Crystal record: Y2ScMg (P4mm)

This crystal was modelled from Y2ScZn (P4mm) by replacing Zn by Mg.

The geometry is from r2SCAN (our DFT code, 500 eV cutoff) under symmetry constraints. Values from the hybrid HSE06 (our DFT code) follow a separate relaxation.

Computing times, on virtual CPUs of a shared Intel Xeon server
Method | k-points | One run
r2SCAN (our DFT code) | 11×11×5 | 88 s on 1 CPU
r2SCAN+SOC (our DFT code) | 11×11×5 | 3.2 min on 1 CPU
HSEsol (our DFT code) | 9×9×4 | 1.9 min on 4 CPUs
HSE06 (our DFT code) | 9×9×4 | 2 min on 4 CPUs
One run is the wall time to compute the 4-atom cell from scratch, at fixed geometry with those k-points, plus any analysis of its bands, orbitals and charges, which differs between methods.

The plasma energy is the unscreened one, from the bands' slopes on the Fermi surface, which was sampled on a fine grid of its own, and not on the k-mesh. It is not the plasmon's energy, which is shifted by transitions between bands. Among metals that have been measured, Drude fits to optical data mostly come within 10% of such values for simple and noble metals. They are up to about 40% lower for transition metals and their compounds, and lower still for strongly correlated ones. The mean over directions is a root mean square. The product ρλ of resistivity and mean free path follows from the Fermi surface alone, which was sampled on a fine grid of its own, and not on the k-mesh. It assumes one mean free path λ for all electrons, and gives neither ρ nor λ by itself. The smaller it is, the less resistivity a thin film's or wire's surfaces add. As a guide to real films it is rough: among metals that have been measured, fits to resistivity against thickness match it for some, and are larger for most, at times tenfold. The mean over directions is a harmonic one. HSE06 tends to make a metal's bands too wide and its moments too large, so a GGA is often nearer to measurement.

The crystal is tetragonal (P4mm). Its primitive cell in POSCAR format:
Y2ScMg
1.0
3.6141 0 0
0 3.6141 0
0 0 8.733
Sc Mg Y
1 1 2
Direct
0 0 0.5765
0.5 0.5 0.7762
0 0 0.0172
0.5 0.5 0.3152

Property | Method and value
Formation energy (eV/atom) | r2SCAN gives −0.012, HSE06 gives −0.021
Volume per atom (Å³) | r2SCAN gives 28.52, HSE06 gives 28.74
Drude plasma energy (mean over directions), in eV | r2SCAN gives 2.55
Resistivity times mean free path, ρλ (mean over directions), in 10⁻¹⁶ Ω m² | r2SCAN gives 18.6

It has no band gap in r2SCAN, and the states at the Fermi level are mainly Y d and Sc d. It has none in HSEsol or HSE06 either. LDA in the program VASP disagrees on the volume per atom, giving 25.73 Å³.

At 0 K, PBEsol in our DFT code finds an imaginary vibration in a supercell of 200 atoms, which may only come from too few k-points, though PBEsol in the program VASP finds no imaginary vibration at the zone centre.